Relaxed structures: WNi3Zn2

Films of WNi3Zn2 were cut with (110) or (101) faces. Each has the bulk's composition, and bare surfaces. Indices refer to the conventional cell of the ordered crystal (P4/mmm). On the tetragonal axes of the simpler crystal in which Zn and W aren't told apart, (110) is of the type {110} and (101) is of the type {301}. The in-plane lattice was held at the bulk's, and all atoms relaxed.

WNi3Zn2 (P4/mmm), relaxed in r2SCAN+rVV10:
{"group": "P4/mmm", "cell": {"a": 2.662, "c": 10.119}, "sites": [["Ni", "1d", 0.5, 0.5, 0.5], ["Ni", "2h", 0.5, 0.5, 0.178], ["W", "1a", 0, 0, 0], ["Zn", "2g", 0, 0, 0.3407]]}

The (110) surface of WNi3Zn2 (P4/mmm), 11.3 Å film, relaxed in r2SCAN:
36
Lattice="10.1756 0 0 0 3.7743 0 0 0 22.3924" pbc="T T F"
Zn 3.431 1.887 6.371
Zn 6.745 1.887 6.371
Ni 1.818 0 6.613
Ni 5.088 0 6.574
Ni 8.357 0 6.613
W 0 1.887 6.589
W 0 0 8.332
Ni 5.088 1.887 8.309
Zn 3.473 0 8.373
Zn 6.702 0 8.373
Ni 1.808 1.887 8.4
Ni 8.368 1.887 8.4
Ni 5.088 0 10.24
Zn 3.486 1.887 10.25
Zn 6.69 1.887 10.25
Ni 1.82 0 10.26
Ni 8.355 0 10.26
W 0 1.887 10.267
W 0 0 12.125
Zn 3.486 0 12.143
Zn 6.69 0 12.143
Ni 1.82 1.887 12.133
Ni 8.355 1.887 12.133
Ni 5.088 1.887 12.152
Ni 1.808 0 13.992
Ni 8.368 0 13.992
Zn 3.473 1.887 14.019
Zn 6.702 1.887 14.019
Ni 5.088 0 14.083
W 0 1.887 14.06
W 0 0 15.803
Ni 1.818 1.887 15.78
Ni 5.088 1.887 15.818
Ni 8.357 1.887 15.78
Zn 3.431 0 16.022
Zn 6.745 0 16.022

The (110) surface of WNi3Zn2 (P4/mmm), 11.3 Å film, relaxed in PBEsol:
36
Lattice="10.186 0 0 0 3.757 0 0 0 22.3924" pbc="T T F"
Zn 3.437 1.878 6.392
Zn 6.749 1.878 6.392
Ni 1.814 0 6.627
Ni 5.093 0 6.606
Ni 8.372 0 6.627
W 0 1.878 6.599
W 0 0 8.342
Ni 5.093 1.878 8.329
Zn 3.469 0 8.389
Zn 6.716 0 8.389
Ni 1.798 1.878 8.407
Ni 8.388 1.878 8.407
Ni 5.093 0 10.247
Ni 1.81 0 10.263
Ni 8.376 0 10.263
W 0 1.878 10.267
Zn 3.482 1.878 10.254
Zn 6.704 1.878 10.254
W 0 0 12.125
Zn 3.482 0 12.138
Zn 6.704 0 12.138
Ni 1.81 1.878 12.129
Ni 5.093 1.878 12.145
Ni 8.376 1.878 12.129
Ni 1.798 0 13.985
Ni 8.388 0 13.985
Zn 3.469 1.878 14.003
Zn 6.716 1.878 14.003
Ni 5.093 0 14.063
W 0 1.878 14.05
W 0 0 15.794
Ni 1.814 1.878 15.765
Ni 5.093 1.878 15.787
Ni 8.372 1.878 15.765
Zn 3.437 0 16
Zn 6.749 0 16

The (110) surface of WNi3Zn2 (P4/mmm), 11.3 Å film, relaxed in r2SCAN+rVV10:
36
Lattice="10.1212 0 0 0 3.7639 0 0 0 22.3924" pbc="T T F"
Zn 3.414 1.882 6.374
Zn 6.708 1.882 6.374
Ni 1.812 0 6.619
Ni 5.061 0 6.578
Ni 8.309 0 6.619
W 0 1.882 6.593
W 0 0 8.34
Ni 5.061 1.882 8.315
Zn 3.456 0 8.379
Zn 6.665 0 8.379
Ni 1.805 1.882 8.406
Ni 8.317 1.882 8.406
Ni 5.061 0 10.243
Ni 1.816 0 10.262
Ni 8.305 0 10.262
W 0 1.882 10.268
Zn 3.468 1.882 10.252
Zn 6.653 1.882 10.252
W 0 0 12.124
Zn 3.468 0 12.141
Zn 6.653 0 12.141
Ni 1.816 1.882 12.13
Ni 5.061 1.882 12.149
Ni 8.305 1.882 12.13
Ni 1.805 0 13.986
Ni 8.317 0 13.986
Zn 3.456 1.882 14.013
Zn 6.665 1.882 14.013
Ni 5.061 0 14.077
W 0 1.882 14.052
W 0 0 15.8
Ni 1.812 1.882 15.773
Ni 5.061 1.882 15.814
Ni 8.309 1.882 15.773
Zn 3.414 0 16.018
Zn 6.708 0 16.018

The (101) surface of WNi3Zn2 (P4/mmm), 12.9 Å film, relaxed in r2SCAN:
30
Lattice="10.5198 0 0 0 2.6688 0 0 0 25.0314" pbc="T T F"
Zn 6.526 0 6.502
Ni 1.286 1.334 6.549
Ni 4.708 1.334 7.422
W 9.925 0 7.463
Zn 2.736 0 8.036
Ni 7.804 1.334 8.138
Zn 5.872 0 9.097
Ni 0.788 1.334 9.125
W 9.205 0 9.936
Ni 3.896 1.334 9.858
Zn 2.048 0 10.8
Ni 7.107 1.334 10.781
Zn 5.125 0 11.602
Ni 0.102 1.334 11.711
W 8.51 0 12.516
Ni 3.25 1.334 12.516
Ni 6.398 1.334 13.321
Zn 1.375 0 13.429
Zn 4.452 0 14.231
Ni 9.913 1.334 14.251
W 7.815 0 15.095
Ni 2.604 1.334 15.173
Zn 0.628 0 15.934
Ni 5.711 1.334 15.906
Ni 9.216 1.334 16.894
Zn 3.764 0 16.995
W 7.095 0 17.568
Ni 1.792 1.334 17.61
Zn 10.494 0 18.529
Ni 5.214 1.334 18.483

The (101) surface of WNi3Zn2 (P4/mmm), 12.9 Å film, relaxed in PBEsol:
30
Lattice="10.5267 0 0 0 2.6566 0 0 0 25.0314" pbc="T T F"
Zn 6.515 0 6.534
Ni 1.276 1.328 6.578
Ni 4.689 1.328 7.446
W 9.913 0 7.472
Zn 2.721 0 8.067
Ni 7.804 1.328 8.163
Zn 5.867 0 9.115
Ni 0.765 1.328 9.135
W 9.202 0 9.944
Ni 3.893 1.328 9.878
Zn 2.037 0 10.806
Ni 7.114 1.328 10.791
Zn 5.132 0 11.613
Ni 0.088 1.328 11.708
W 8.515 0 12.516
Ni 3.252 1.328 12.516
Ni 6.417 1.328 13.324
Zn 1.372 0 13.419
Zn 4.467 0 14.226
Ni 9.917 1.328 14.241
W 7.829 0 15.088
Ni 2.611 1.328 15.153
Zn 0.638 0 15.916
Ni 5.739 1.328 15.897
Ni 9.227 1.328 16.869
Zn 3.783 0 16.965
W 7.118 0 17.559
Ni 1.815 1.328 17.585
Zn 10.516 0 18.497
Ni 5.228 1.328 18.454

The (101) surface of WNi3Zn2 (P4/mmm), 12.9 Å film, relaxed in r2SCAN+rVV10:
30
Lattice="10.4653 0 0 0 2.6615 0 0 0 25.0314" pbc="T T F"
Zn 6.508 0 6.51
Ni 1.297 1.331 6.558
Ni 4.69 1.331 7.425
W 9.881 0 7.473
Zn 2.728 0 8.051
Ni 7.765 1.331 8.154
Zn 5.841 0 9.101
Ni 0.798 1.331 9.134
W 9.164 0 9.944
Ni 3.877 1.331 9.864
Zn 2.039 0 10.807
Ni 7.068 1.331 10.781
Zn 5.098 0 11.6
Ni 0.11 1.331 11.718
W 8.466 0 12.516
Ni 3.233 1.331 12.516
Ni 6.356 1.331 13.314
Zn 1.368 0 13.432
Zn 4.427 0 14.224
Ni 9.864 1.331 14.25
W 7.768 0 15.088
Ni 2.589 1.331 15.167
Zn 0.625 0 15.93
Ni 5.668 1.331 15.897
Ni 9.167 1.331 16.878
Zn 3.738 0 16.981
W 7.05 0 17.559
Ni 1.777 1.331 17.607
Zn 10.424 0 18.521
Ni 5.169 1.331 18.473
